Relaxed structures from a DFT study of La on Si's site in Si2ON2 (Cmc21)

They can include metastable forms and reference structures, such as a clean host or a free molecule. Learned potentials proposed many of the starting structures, and made any amorphous part.

A periodic cell (LaN64O32Si63, charge +3), relaxed in r2SCAN:
160
Lattice="-8.8846 0 9.712 8.8846 0 9.712 -8.8846 11.0019 0" pbc="T T T"
N -6.433 7.707 0.738
Si -6.014 7.466 2.402
Si -2.925 1.934 2.466
O -8.892 9.811 2.484
O -4.449 7.125 2.631
Si -7.344 10.176 2.57
N -6.963 6.239 3.138
N -1.932 0.69 3.166
N -2.496 3.451 3.169
N -6.387 8.939 3.233
N 1.884 0.641 3.327
Si -1.584 0.83 4.846
Si -5.954 3.606 4.777
Si -2.841 3.614 4.844
Si -1.533 6.345 4.816
Si -7.319 6.374 4.801
Si -11.761 9.089 4.847
Si -5.993 9.079 4.909
Si 1.53 0.81 4.973
O -4.411 3.979 5.097
O -8.884 6.663 5.125
O -4.423 9.397 5.136
O -0.028 1.135 5.188
N -6.298 2.09 5.53
N -6.941 4.84 5.513
N -2.479 2.096 5.581
N 2.474 2.07 5.622
N -1.902 4.845 5.584
N -6.366 7.545 5.639
N -2.452 7.583 5.587
N -10.829 10.323 5.599
N -6.939 10.293 5.666
Si -7.298 4.711 7.138
Si -5.826 1.879 7.187
Si -1.504 4.705 7.247
Si 1.608 4.693 7.246
Si 2.809 1.938 7.297
Si -2.734 1.955 7.263
Si -5.918 7.418 7.289
Si -2.791 7.424 7.257
Si -11.781 7.466 7.264
Si -7.323 10.141 7.324
Si -10.431 10.178 7.266
Si -1.593 10.19 7.283
O 4.383 1.621 7.523
O -8.884 4.45 7.474
O 0.05 4.367 7.483
O -4.363 7.097 7.529
O -8.882 9.791 7.542
O -4.299 1.694 7.557
N -6.795 0.713 7.839
La -8.704 1.967 7.936
N -6.406 3.424 7.908
N -1.857 0.696 8.021
N 1.92 0.67 8.048
N -2.386 3.455 8.016
N 2.487 3.45 8.031
N -10.895 6.194 8.024
N -1.886 6.194 8.023
N 1.952 6.211 8.01
N -2.444 8.924 8.035
N -11.364 8.951 8.023
N -6.669 6.011 8.149
N -6.415 8.867 8.057
Si -5.849 4.337 9.232
Si -14.81 9.127 9.626
Si -1.537 0.846 9.702
Si 1.579 0.853 9.725
Si -2.784 3.6 9.664
Si 2.863 3.627 9.694
Si 5.969 3.596 9.721
Si -10.506 6.334 9.689
Si -1.545 6.344 9.701
Si 1.573 6.39 9.68
Si -2.893 9.044 9.698
Si -11.696 9.101 9.694
Si -6.036 9.08 9.72
Si 7.125 0.823 9.806
O -4.4 4.017 9.766
Si -7.359 6.383 9.751
O -8.916 6.693 9.802
O 4.427 4.038 9.868
O -13.272 9.447 9.91
O -4.463 9.367 9.902
O 0.017 1.207 10.002
O -9.102 1.264 9.956
O 0.011 6.713 9.954
N -2.515 2.084 10.437
N 2.538 2.098 10.446
N -10.804 4.809 10.437
N -6.95 4.824 10.416
N 1.95 4.886 10.441
N 6.168 2.069 10.481
N -1.908 4.831 10.458
N -11.381 7.585 10.455
N -6.398 7.567 10.474
N -2.506 7.553 10.452
N -10.789 10.339 10.46
N -6.947 10.329 10.459
N -2.054 10.305 10.484
N -6.042 0.76 10.565
N -15.419 10.612 10.679
Si -2.828 1.92 12.119
Si 2.864 1.943 12.127
Si -7.278 4.614 12.104
Si -10.441 4.674 12.12
Si -1.547 4.679 12.13
Si 1.576 4.713 12.104
Si -11.752 7.439 12.127
Si -5.99 7.405 12.137
Si -2.854 7.418 12.129
Si -10.427 10.173 12.133
Si -7.314 10.169 12.131
Si -1.608 10.172 12.123
Si -5.993 1.715 12.223
O -8.859 4.338 12.316
O -4.399 1.522 12.387
O 0.019 4.349 12.386
O -4.422 7.074 12.362
O -8.873 9.802 12.394
O 4.407 1.59 12.504
N -6.371 3.317 12.787
N 2.529 3.482 12.837
N -1.869 0.704 12.886
N 1.892 0.709 12.856
N -2.486 3.432 12.871
N -6.894 6.123 12.856
N -10.811 6.195 12.859
N -1.919 6.186 12.884
N -6.358 8.924 12.852
N -2.485 8.922 12.896
N -11.395 8.957 12.879
Si 1.617 0.826 14.539
Si -6.023 3.535 14.515
Si -2.87 3.577 14.532
Si -7.281 6.31 14.525
Si -6.002 9.066 14.521
Si -1.541 0.833 14.562
Si -1.577 6.353 14.552
Si -11.736 9.087 14.556
O -4.449 3.845 14.753
O -8.846 6.664 14.758
O -4.444 9.424 14.803
O 0.036 1.206 14.938
N -6.973 10.281 15.232
N -2.464 2.082 15.334
N -6.914 4.8 15.271
N -1.967 4.83 15.299
N -6.36 7.557 15.28
N -2.514 7.576 15.31
N -10.811 10.334 15.315
Si -7.247 10.239 16.932
Si -2.964 1.924 16.973
Si -1.653 4.732 16.964
Si -6.026 7.443 16.955
O -8.867 10.154 17.247
O -4.46 7.166 17.251
N -6.423 8.963 17.72
N -2.052 0.688 17.77
N -2.426 3.398 17.756

A periodic cell (LaN64O32Si63, charge +2, atomic moments summing to 2.1 μB), relaxed in r2SCAN:
160
Lattice="-8.8846 0 9.712 8.8846 0 9.712 -8.8846 11.0019 0" pbc="T T T"
O -0.361 0.977 0.686
N -6.378 7.572 0.716
Si -1.583 4.641 2.436
Si -6.029 7.454 2.408
Si -7.36 10.213 2.413
Si -2.955 1.895 2.484
O -8.917 9.814 2.561
O -4.465 7.112 2.668
N -6.98 6.224 3.141
N -2.008 0.635 3.189
N 1.914 0.708 3.156
N -2.504 3.403 3.191
N -6.404 8.973 3.157
Si -1.586 0.798 4.846
Si 1.56 0.843 4.841
Si -5.985 3.612 4.799
Si -1.576 6.319 4.849
Si -7.326 6.369 4.815
Si -6.013 9.11 4.834
Si -2.853 3.564 4.868
Si -11.764 9.05 4.873
Si -2.871 9.07 4.867
O -0.015 1.145 5.068
O -4.425 3.912 5.11
O -8.898 6.643 5.11
O -4.441 9.421 5.093
N -2.491 2.049 5.61
N -6.354 2.091 5.555
N 2.496 2.075 5.595
N -1.927 4.807 5.604
N -6.916 4.852 5.558
N -6.389 7.593 5.576
N -2.511 7.551 5.607
N -10.826 10.292 5.612
N -6.945 10.339 5.589
Si -5.898 1.927 7.203
Si -7.24 4.746 7.214
Si -6.013 7.459 7.249
Si -2.793 1.905 7.288
Si 2.851 1.931 7.273
Si -1.548 4.668 7.272
Si 1.578 4.687 7.258
Si -11.768 7.409 7.292
Si -2.878 7.391 7.276
Si -10.446 10.146 7.28
Si -1.582 10.138 7.327
Si -7.323 10.187 7.259
O -8.84 4.352 7.507
O 0.018 4.362 7.516
O -4.457 7.087 7.513
O -8.879 9.822 7.515
O -4.376 1.607 7.557
O 4.432 1.624 7.555
N -6.96 0.753 7.836
N -1.911 0.649 8.046
N 1.93 0.691 8.024
N -2.421 3.403 8.035
N 2.484 3.441 8.016
N -6.341 3.463 7.997
N -10.856 6.148 8.048
N -6.949 6.217 8.012
N -1.955 6.157 8.041
N 1.931 6.201 8.012
N -11.364 8.905 8.048
N -6.409 8.943 8.011
N -2.517 8.895 8.055
La -8.526 2.277 8.908
Si -14.831 9.048 9.649
Si -1.547 0.806 9.718
Si 1.574 0.842 9.7
Si -2.756 3.563 9.703
Si 2.833 3.603 9.687
Si 5.928 3.566 9.729
Si -5.858 3.687 9.676
Si -10.496 6.291 9.723
Si -7.347 6.342 9.683
Si -1.565 6.307 9.713
Si 1.544 6.341 9.678
Si -2.977 8.956 9.714
Si -11.717 9.064 9.719
Si -6.095 9.069 9.69
Si 7.018 0.694 9.872
O -4.318 4.007 9.899
O 4.394 4.036 9.867
O -8.919 6.593 9.935
O -0.009 6.726 9.937
O -4.527 9.318 9.924
O 0.01 1.186 9.967
O -13.295 9.416 9.953
N 2.527 2.08 10.448
N -6.941 4.807 10.42
N 1.882 4.829 10.44
N -2.491 2.043 10.463
N 6.114 2.027 10.482
N -6.441 2.259 10.472
N -10.826 4.752 10.462
N -1.835 4.779 10.471
N -11.4 7.54 10.474
N -2.565 7.476 10.472
N -6.454 7.566 10.458
N -2.178 10.196 10.536
N -15.719 10.301 10.458
N -10.796 10.298 10.478
N -6.977 10.327 10.454
Si -6.031 1.936 12.127
Si -2.874 1.893 12.133
Si 2.837 1.938 12.135
Si -7.311 4.678 12.13
Si 1.549 4.698 12.122
Si -6.042 7.433 12.124
Si -7.335 10.185 12.131
Si -1.559 4.64 12.159
Si -11.768 7.409 12.151
Si -2.902 7.371 12.155
Si -1.632 10.122 12.151
Si -10.454 10.151 12.157
O -4.463 1.56 12.303
O -8.882 4.312 12.319
O -4.482 7.069 12.382
O -8.889 9.819 12.416
O 4.374 1.58 12.517
O 0.005 4.329 12.457
N -1.953 0.659 12.916
N 1.871 0.714 12.871
N -2.507 3.398 12.898
N -6.374 3.45 12.884
N 2.519 3.478 12.851
N -1.97 6.139 12.907
N -10.841 6.155 12.888
N -6.98 6.194 12.866
N -11.383 8.913 12.906
N -2.499 8.864 12.928
N -6.374 8.955 12.867
Si -7.326 6.335 14.546
Si -6.009 9.081 14.54
Si -1.574 0.807 14.588
Si 1.556 0.835 14.553
Si -6.011 3.587 14.564
Si -2.872 3.551 14.57
Si -1.586 6.314 14.569
O -4.436 3.891 14.824
O -8.893 6.662 14.803
O -4.447 9.406 14.83
O -0.007 1.179 14.881
N -6.937 4.831 15.3
N -1.935 4.789 15.327
N -2.519 7.536 15.338
N -6.385 7.571 15.291
N -6.976 10.307 15.28
N -2.5 2.047 15.351
N -10.826 10.305 15.361
Si -2.885 1.89 17.013
Si -1.586 4.677 16.986
Si -6.018 7.422 16.959
Si -7.317 10.181 16.973
O -4.456 7.099 17.256
O -8.883 9.875 17.281
N -6.37 8.952 17.713
N -1.942 0.669 17.828
N -2.383 3.367 17.802

A periodic cell (LaN64O32Si63, charge -3), relaxed in r2SCAN:
160
Lattice="-8.8846 0 9.712 8.8846 0 9.712 -8.8846 11.0019 0" pbc="T T T"
N -6.332 7.54 0.745
O -0.372 0.743 1.734
Si -10.216 10.433 2.296
Si -2.985 1.877 2.442
Si -1.573 4.623 2.399
Si -6.002 7.45 2.427
Si -7.333 10.176 2.414
O -4.437 7.044 2.689
O -8.833 9.686 2.91
N 2.053 0.702 3.168
N -2.5 3.404 3.17
N -6.948 6.215 3.192
N -6.319 8.949 3.19
N -2.241 0.602 3.288
Si -1.647 0.794 4.838
Si 1.54 0.84 4.791
Si -6.002 3.597 4.838
Si -2.861 3.56 4.839
Si -1.572 6.309 4.829
Si -2.883 9.051 4.842
Si -7.322 6.338 4.865
Si -6.02 9.096 4.853
O -0.05 1.113 4.986
O -4.427 3.941 5.074
O -8.897 6.622 5.124
O -4.442 9.382 5.148
N -6.346 2.089 5.56
N -2.483 2.08 5.63
N 2.374 2.111 5.619
N -6.926 4.828 5.627
N -1.929 4.803 5.588
N -2.528 7.524 5.58
N -6.419 7.588 5.618
N -10.851 10.307 5.644
N -6.943 10.35 5.606
Si -6.004 1.905 7.258
Si -2.846 1.92 7.288
Si 2.747 1.958 7.275
Si -7.309 4.651 7.303
Si -1.568 4.665 7.261
Si 1.565 4.723 7.283
Si -11.76 7.415 7.26
Si -6.045 7.424 7.281
Si -2.9 7.38 7.263
Si -1.655 10.147 7.265
Si -10.478 10.153 7.29
Si -7.338 10.184 7.266
O -4.417 1.658 7.517
O 4.315 1.711 7.456
O -8.894 4.31 7.533
O 0.002 4.399 7.499
O -4.479 7.056 7.498
O -8.901 9.835 7.531
N -6.954 0.689 7.818
N 6.572 0.536 7.951
N 1.871 0.694 8.045
N -2.395 3.392 8.046
N -1.974 6.146 8.027
N -10.851 6.15 8.025
N -6.977 6.185 8.041
N 1.953 6.208 8.038
N -11.373 8.9 8.05
N -6.421 8.937 8.027
N -2.522 8.856 8.011
N -1.964 0.657 8.059
N -6.373 3.425 8.085
N 2.401 3.449 8.055
Si 7.209 0.865 9.63
Si -1.628 0.823 9.73
Si 1.525 0.84 9.722
Si 5.916 3.527 9.7
Si -2.789 3.631 9.698
Si 2.806 3.608 9.712
Si -5.776 3.691 9.73
O -4.269 4.3 9.73
Si -10.494 6.28 9.7
Si -7.332 6.319 9.717
Si -1.563 6.343 9.696
Si 1.574 6.368 9.71
Si -14.964 9.121 9.721
Si -11.791 9.055 9.707
Si -6.05 9.085 9.699
Si -2.892 9.056 9.696
La -7.873 1.413 9.862
O 4.365 4.018 9.886
O 0.002 6.734 9.899
O -13.35 9.387 9.916
O -4.483 9.36 9.909
O -0.052 1.155 9.99
O -8.916 6.591 9.962
N -10.861 4.758 10.442
N -2.537 7.528 10.44
N -2.015 10.287 10.403
N 6.076 2.015 10.464
N -2.557 2.089 10.482
N 2.447 2.093 10.47
N -6.884 4.83 10.466
N -1.8 4.806 10.462
N 1.866 4.837 10.467
N -11.402 7.538 10.456
N -6.431 7.58 10.457
N -15.9 10.232 10.495
N -10.864 10.305 10.472
N -6.966 10.334 10.461
N -5.78 2.289 10.596
Si -7.268 4.669 12.139
Si 1.553 4.719 12.149
Si -11.762 7.391 12.13
Si -5.997 7.433 12.119
Si -2.837 7.494 12.137
Si -10.455 10.149 12.135
Si -7.331 10.172 12.14
Si -2.826 1.927 12.184
Si -5.822 1.964 12.211
Si 2.783 1.951 12.155
Si -1.551 4.702 12.153
O -8.861 4.334 12.314
O -8.892 9.758 12.348
O -4.428 7.108 12.358
O 4.321 1.655 12.498
O 0.004 4.368 12.465
O -4.317 1.57 12.711
N -2.436 8.971 12.846
N -1.845 0.683 12.872
N 1.844 0.702 12.884
N -6.36 3.464 12.949
N -2.483 3.459 12.889
N 2.469 3.479 12.886
N -10.809 6.153 12.863
N -6.942 6.201 12.883
N -1.949 6.195 12.89
N -11.407 8.912 12.876
N -6.365 8.945 12.862
Si -6 9.087 14.54
Si -2.84 9.097 14.483
Si -1.558 0.805 14.573
Si 1.564 0.83 14.593
Si -6.037 3.599 14.604
Si -2.884 3.569 14.561
Si -1.588 6.33 14.563
Si -7.306 6.354 14.555
O -8.888 6.66 14.79
O -4.429 9.397 14.783
O -0.005 1.18 14.868
O -4.453 3.891 14.852
N -6.996 10.271 15.247
N -2.529 2.046 15.282
N -1.954 4.806 15.319
N -6.937 4.862 15.334
N -6.376 7.578 15.304
N -2.503 7.574 15.307
N -10.805 10.27 15.263
Si -2.979 1.883 16.942
Si -1.598 4.625 16.995
Si -6.022 7.46 16.989
Si -7.351 10.196 16.962
O -4.45 7.106 17.222
O -8.945 9.891 17.205
N -2.546 3.387 17.731
N -6.425 8.942 17.734

A periodic cell (LaN32O16Si31, charge +1, atomic moments summing to 1.4 μB), relaxed in r2SCAN:
80
Lattice="8.8846 -5.5009 0 -8.8846 -5.5009 0 0 -5.5009 -9.712" pbc="T T T"
Si -3.056 -12.828 -9.693
Si -1.538 -10.197 -9.679
O -4.606 -12.34 -9.576
Si 6.896 -10.083 -9.531
O 0.045 -9.926 -9.434
N 2.662 -14.413 -9.002
N 2.009 -11.737 -9.02
N 2.536 -8.965 -9.02
N 1.744 -6.267 -9.05
O -0.64 -14.915 -8.875
N -2.002 -11.693 -8.935
N 6.837 -11.656 -8.896
N -2.447 -8.932 -8.934
N 5.84 -8.889 -8.924
Si -5.938 -9.11 -7.374
Si 1.602 -11.888 -7.345
Si -1.543 -11.843 -7.278
Si -2.825 -9.092 -7.252
Si 2.814 -9.08 -7.312
Si 1.525 -6.311 -7.318
Si 5.866 -9.027 -7.19
Si -1.628 -6.29 -7.248
O 0.024 -12.226 -7.125
O -0.045 -6.605 -7.055
O -4.382 -9.462 -6.998
O 4.334 -9.381 -6.82
N 2.565 -13.103 -6.601
N -6.894 -10.337 -6.605
N 1.883 -10.34 -6.615
N 2.464 -7.552 -6.595
N -2.496 -13.038 -6.498
N -1.849 -10.312 -6.505
N 6.838 -10.292 -6.507
N -2.487 -7.573 -6.498
Si 1.629 -10.209 -4.926
Si -5.979 -7.501 -4.946
Si 2.931 -7.424 -4.946
Si -1.553 -4.657 -4.872
Si 1.603 -4.723 -4.935
Si -1.486 -10.129 -4.833
Si -2.853 -7.412 -4.834
Si 6.08 -7.361 -4.817
O 0.035 -4.402 -4.692
O -4.434 -7.147 -4.582
O 4.489 -7.052 -4.622
O 0.09 -9.804 -4.548
N 1.91 -11.789 -4.258
N -6.354 -9.002 -4.171
N 2.652 -8.976 -4.234
N 1.947 -6.243 -4.159
N -2.417 -8.9 -4.057
N 6.533 -8.86 -4.091
N -1.953 -6.15 -4.08
N -1.874 -11.622 -4.034
Si 3.138 -9.075 -2.599
Si -7.165 -6.379 -2.581
Si 1.569 -6.412 -2.494
Si 2.863 -3.674 -2.502
Si -2.888 -9.039 -2.413
Si -1.57 -6.345 -2.415
Si 7.41 -6.21 -2.365
Si -2.621 -3.512 -2.423
O -4.445 -9.44 -2.219
O 4.676 -9.155 -2.2
O -0.002 -6.809 -2.195
O 0.154 -11.709 -2.116
N 2.466 -10.493 -1.951
N -6.466 -7.686 -1.747
N 2.458 -7.702 -1.728
N 1.941 -4.908 -1.728
N -1.835 -4.825 -1.656
N -1.955 -10.235 -1.553
N 6.714 -7.563 -1.616
N -2.563 -7.531 -1.633
La 0.843 -9.548 -0.646
O 4.544 -7.021 -0.052
Si 2.793 -1.944 -0.083
Si 2.997 -7.454 -0.049
Si 1.608 -4.739 -0.041
Si -2.784 -1.944 -0.014

A periodic cell (LaN64O32Si63, atomic moments summing to 0.7 μB), relaxed in r2SCAN:
160
Lattice="-8.8846 0 9.712 8.8846 0 9.712 -8.8846 11.0019 0" pbc="T T T"
N -6.382 7.602 0.717
O -0.464 1.062 0.838
Si -1.578 4.655 2.434
Si -6.032 7.486 2.407
Si -7.358 10.222 2.391
Si -2.98 1.913 2.487
O -4.463 7.126 2.668
O -8.924 9.844 2.668
N 1.936 0.719 3.131
N -6.966 6.24 3.149
N -2.049 0.648 3.203
N -2.501 3.419 3.189
N -6.409 8.98 3.174
Si -1.589 0.818 4.846
Si 1.571 0.853 4.804
Si -5.977 3.619 4.798
Si -7.318 6.369 4.824
Si -6.023 9.114 4.833
Si -2.851 3.587 4.865
Si -1.567 6.338 4.852
Si -11.766 9.065 4.877
O -0.011 1.15 5.05
O -4.415 3.966 5.086
O -8.892 6.654 5.107
O -4.446 9.417 5.107
N -6.316 2.104 5.518
N -2.478 2.079 5.614
N 2.496 2.081 5.593
N -1.918 4.825 5.607
N -6.918 4.854 5.569
N -6.394 7.6 5.587
N -2.502 7.568 5.615
N -10.838 10.315 5.621
N -6.944 10.355 5.588
Si -5.937 1.912 7.196
Si -7.231 4.72 7.238
Si -2.822 1.92 7.286
Si 2.853 1.943 7.267
Si -10.441 4.665 7.299
Si -1.554 4.679 7.279
Si 1.582 4.708 7.259
Si -11.755 7.414 7.3
Si -2.883 7.41 7.282
Si -6.027 7.462 7.257
Si -10.457 10.166 7.288
Si -7.325 10.205 7.254
Si -1.561 10.152 7.338
O -4.389 1.593 7.51
O 4.434 1.628 7.549
O -8.828 4.301 7.545
O 0.017 4.387 7.525
O -4.464 7.105 7.513
O -8.884 9.846 7.513
N -7.008 0.784 7.794
N -1.924 0.671 8.05
N 1.928 0.706 8.026
N -2.434 3.416 8.042
N -6.297 3.472 8
N 2.478 3.451 8.016
N -6.966 6.222 8.01
N -1.963 6.169 8.045
N 1.943 6.222 8.012
N -6.418 8.955 8.011
N -10.826 6.16 8.051
N -11.367 8.918 8.053
N -2.517 8.91 8.06
La -8.356 2.202 9.061
Si -1.569 0.83 9.725
Si 1.565 0.858 9.702
Si -5.84 3.634 9.72
Si -2.78 3.59 9.714
Si 2.821 3.625 9.689
Si 5.907 3.585 9.731
Si -10.486 6.305 9.731
Si -7.334 6.333 9.691
Si -1.564 6.32 9.715
Si 1.551 6.373 9.678
Si -2.97 8.975 9.721
Si -14.875 9.114 9.655
Si -11.746 9.082 9.721
Si -6.097 9.083 9.69
Si 6.99 0.733 9.893
O -4.311 4.098 9.91
O 4.375 4.079 9.869
O -0.011 6.744 9.925
O -4.526 9.336 9.919
O -0.003 1.194 9.968
O -8.911 6.606 9.958
O -13.313 9.442 9.951
N -6.291 2.195 10.438
N -6.93 4.821 10.413
N 1.871 4.852 10.437
N -15.928 10.206 10.422
N 6.025 2.039 10.478
N -2.51 2.066 10.479
N 2.514 2.1 10.451
N -10.846 4.772 10.47
N -1.823 4.793 10.476
N -2.559 7.492 10.479
N -11.399 7.558 10.475
N -6.449 7.581 10.451
N -2.171 10.211 10.542
N -10.816 10.319 10.479
N -6.979 10.344 10.452
Si -6.011 1.955 12.061
Si 2.818 1.957 12.144
Si -7.296 4.673 12.112
Si 1.555 4.726 12.122
Si -6.042 7.44 12.117
Si -7.336 10.196 12.132
Si -2.883 1.911 12.158
Si -1.554 4.657 12.167
Si -11.769 7.426 12.153
Si -2.899 7.39 12.163
Si -1.621 10.148 12.162
Si -10.459 10.169 12.156
O -8.879 4.332 12.317
O -4.446 1.597 12.422
O -4.479 7.08 12.377
O -8.894 9.818 12.392
O 4.353 1.606 12.541
O 0.012 4.359 12.459
N 2.514 3.503 12.845
N -1.939 0.675 12.919
N 1.859 0.725 12.865
N -2.485 3.416 12.915
N -6.371 3.459 12.89
N -10.84 6.171 12.892
N -6.973 6.197 12.861
N -1.97 6.155 12.917
N -11.386 8.932 12.914
N -2.504 8.882 12.932
N -6.374 8.961 12.857
Si -7.311 6.339 14.541
Si -6.023 9.089 14.537
Si -1.56 0.824 14.594
Si 1.575 0.847 14.566
Si -6.007 3.59 14.552
Si -2.864 3.566 14.586
Si -1.578 6.323 14.581
Si -11.757 9.089 14.59
O -4.431 3.905 14.835
O -8.882 6.673 14.796
O -4.451 9.403 14.819
O 0.002 1.198 14.857
N -6.936 4.835 15.301
N -1.921 4.801 15.347
N -6.37 7.569 15.285
N -2.504 7.553 15.345
N -6.984 10.301 15.254
N -2.489 2.061 15.363
N -10.833 10.328 15.37
Si -2.873 1.902 17.027
Si -6.005 7.457 16.963
Si -7.309 10.235 16.967
O -4.441 7.09 17.248
O -8.877 9.844 17.252
N -6.343 8.982 17.692
N -1.936 0.678 17.848
N -2.423 3.392 17.806

A periodic cell (LaN32O16Si31, atomic moments summing to 0.8 μB), relaxed in r2SCAN:
80
Lattice="8.8846 -5.5009 0 -8.8846 -5.5009 0 0 -5.5009 -9.712" pbc="T T T"
Si -3.075 -12.829 -9.695
Si -1.534 -10.203 -9.671
Si -2.763 -7.428 -9.708
O -4.619 -12.389 -9.576
Si 6.903 -10.074 -9.557
O 0.05 -9.955 -9.416
N 2.015 -11.765 -8.989
N 2.582 -9.028 -8.999
N 1.689 -6.365 -9.01
O -0.717 -14.758 -8.924
N -2.017 -11.695 -8.924
N 6.913 -11.644 -8.891
N -6.063 -8.9 -8.949
N -2.441 -8.928 -8.921
N 5.838 -8.899 -8.908
Si 1.531 -6.357 -7.352
Si -1.539 -11.851 -7.273
Si 1.61 -11.916 -7.321
Si -5.887 -9.139 -7.317
Si 2.821 -9.112 -7.298
Si -2.801 -9.09 -7.235
Si 5.867 -9.037 -7.17
Si -1.592 -6.285 -7.222
O 0.025 -12.247 -7.11
O -4.338 -9.482 -6.91
O -0.037 -6.573 -6.91
O 4.345 -9.409 -6.795
N 2.566 -13.13 -6.564
N -6.878 -10.366 -6.593
N 1.896 -10.376 -6.585
N 2.462 -7.594 -6.575
N -2.498 -13.04 -6.49
N -1.821 -10.314 -6.503
N 6.85 -10.287 -6.494
N -2.487 -7.563 -6.494
Si 1.634 -10.227 -4.898
Si -5.977 -7.53 -4.91
Si 2.923 -7.455 -4.933
Si 1.611 -4.758 -4.925
Si -1.544 -4.66 -4.856
Si -1.482 -10.139 -4.825
Si -2.85 -7.414 -4.826
Si 6.073 -7.37 -4.808
O 0.044 -4.411 -4.672
O -4.431 -7.158 -4.564
O 4.484 -7.073 -4.613
O 0.091 -9.827 -4.538
N 1.913 -11.81 -4.233
N 2.656 -9.001 -4.215
N -6.351 -9.034 -4.146
N -2.414 -8.905 -4.057
N 6.537 -8.863 -4.078
N 1.955 -6.27 -4.134
N -1.961 -6.148 -4.068
N -1.886 -11.628 -4.034
Si 3.107 -9.1 -2.565
Si -7.179 -6.423 -2.551
Si 1.572 -6.447 -2.465
Si 2.858 -3.695 -2.468
Si -2.889 -9.047 -2.411
Si -1.57 -6.35 -2.402
Si 7.403 -6.227 -2.363
Si -2.642 -3.518 -2.41
O -4.44 -9.461 -2.222
O 4.662 -9.181 -2.196
O -0.009 -6.797 -2.201
O 0.13 -11.788 -2.123
N 2.445 -10.527 -1.99
N -6.48 -7.727 -1.719
N 2.465 -7.724 -1.689
N 1.954 -4.946 -1.701
N -1.972 -10.256 -1.562
N 6.687 -7.569 -1.609
N -2.567 -7.539 -1.63
N -1.84 -4.826 -1.646
La 1.012 -9.829 -0.378
Si 3.027 -7.448 -0.03
O 4.572 -6.96 -0.014
Si 1.626 -4.761 -0.014
Si 2.731 -1.946 -0.027
